Relaxed structures: GeC2Si5

One point defect at a time was put into GeC2Si5: Ge vacancy; H interstitial. The perfect cell has 32 atoms. Its lattice was held, and the atoms relaxed.

GeC2Si5 (Amm2), relaxed in PBEsol (GPAW):
{"group": "Amm2", "cell": {"a": 3.382, "b": 6.909, "c": 10.136}, "sites": [["C", "4d", 0, 0.2494, 0.9997], ["Ge", "2b", 0.5, 0, 0.7472], ["Si", "2a", 0, 0, 0.4007], ["Si", "2a", 0, 0, 0.9046], ["Si", "2b", 0.5, 0, 0.2495], ["Si", "4e", 0.5, 0.2454, 0.0993]]}

A neutral Ge vacancy in GeC2Si5 (Amm2), 32-atom cell, relaxed in PBEsol (GPAW):
{"group": "Imm2", "cell": {"a": 6.909, "b": 13.529, "c": 10.136}, "sites": [["C", "8e", 0.2458, 0.1217, 0.4992], ["C", "8e", 0.246, 0.3731, 0.5017], ["Ge", "2a", 0, 0, 0.241], ["Ge", "4d", 0, 0.2688, 0.2448], ["Si", "2a", 0, 0, 0.7635], ["Si", "2b", 0, 0.5, 0.7518], ["Si", "4c", 0.2056, 0.5, 0.4008], ["Si", "4c", 0.2457, 0, 0.3955], ["Si", "4d", 0, 0.1208, 0.6012], ["Si", "4d", 0, 0.1325, 0.0942], ["Si", "4d", 0, 0.2477, 0.755], ["Si", "4d", 0, 0.3727, 0.6025], ["Si", "4d", 0, 0.4065, 0.0944], ["Si", "8e", 0.2481, 0.249, 0.4023]]}

A neutral H interstitial in GeC2Si5 (Amm2), 32-atom cell, relaxed in PBEsol (GPAW):
33
Lattice="0 -6.9086 0 6.7643 -3.4543 5.0682 -6.7643 3.4543 5.0682" pbc="T T T"
C 0.005 -5.134 0.023
Si 1.645 -6.833 2.512
Ge -1.697 -3.427 2.534
Ge 1.704 -3.365 2.546
Si -1.647 0.087 2.6
Si 3.382 -7.943 3.399
Si 0.044 -6.849 4.118
Si -3.382 -3.393 4.134
Si 0.001 -3.413 4.126
Si -3.382 0.087 4.081
Si 3.382 -3.519 4.164
H 3.382 -5.891 4.542
C -3.382 -5.107 5.106
C 0.055 -5.134 5.083
C 6.71 -5.134 5.083
C 3.382 -1.857 5.112
C -3.382 -1.651 5.082
C -0.005 -1.68 5.091
C 3.382 -5.034 5.258
Si 5.075 -8.634 6.095
Si -1.639 -5.076 6.068
Si -5.058 -1.664 6.093
Si -1.707 -1.664 6.093
Si 1.689 -1.725 6.095
Si -5.125 1.833 6.068
Si 1.671 -5.078 6.181
Si 5.093 -5.078 6.181
Ge 1.697 -6.882 7.602
Si -1.645 -3.379 7.58
Ge -1.704 0.09 7.614
Si 1.647 -3.368 7.668
Si -0.001 -6.867 9.195
Si -0.044 -3.395 9.187
